Computed properties of RuWCrN3 (P3m1)

RuWCrN3 was built from TaWCrN3 (P3m1; itself made from WN by substitution) by replacing Ta by Ru.

VASP relaxed the cell in r2SCAN, with PBE PAW potentials (N, Cr, Ru_pv, W_sv), a 520 eV cutoff, Gaussian smearing of 0.1 eV. A copy was also relaxed with PBEsol (VASP) and the machine-learned potential MACE-MPA-0.

Computing times, on virtual CPUs of a shared Intel Xeon server
Method | k-points | One run
r2SCAN (VASP) | 16×16×5 | not given
r2SCAN (GPAW) | 16×16×5 | 4 min on 8 CPUs
PBEsol (VASP) | 16×16×5 | not given
r2SCAN+rVV10 (VASP) | 16×16×5 | not given
MACE-MPA-0 | n/a | under 1 s on 1 CPU
One run is the wall time to compute the 6-atom cell from scratch, at fixed geometry with those k-points, plus any analysis of its bands, orbitals and charges, which differs between methods.

A machine-learned potential finds that this structure, once disturbed, distorts and gains at least 165 meV per atom. The properties listed below are for a state with no moment on Cr. The density of states is a broadened average over interpolated bands, and can be 20% or more from the value at the Fermi level itself.

The crystal is trigonal (P3m1). Its primitive cell in fractional coordinates:
a, b, c = 2.806, 2.806, 8.483 Å; α, β, γ = 90°, 90°, 120°
N 0.6667 0.3333 0.0273
N 0.6667 0.3333 0.3227
N 0.6667 0.3333 0.6363
Cr 0 0 0.1654
Ru 0 0 0.8613
W 0 0 0.4871

At 0 K, MACE-MPA-0 finds it unstable, with imaginary vibration at the zone centre (down to 31i cm⁻¹).

Formation energy (eV/atom): r2SCAN gives −0.052, PBEsol gives −0.198, MACE-MPA-0 gives −0.079
Volume per atom (Å³): r2SCAN gives 9.64, PBEsol gives 9.41, MACE-MPA-0 gives 9.80
Density of states at E_F (states/eV per atom): r2SCAN gives 0.55, PBEsol gives 0.56

It has no band gap in r2SCAN, and the states at the Fermi level are mainly Ru d and Cr d.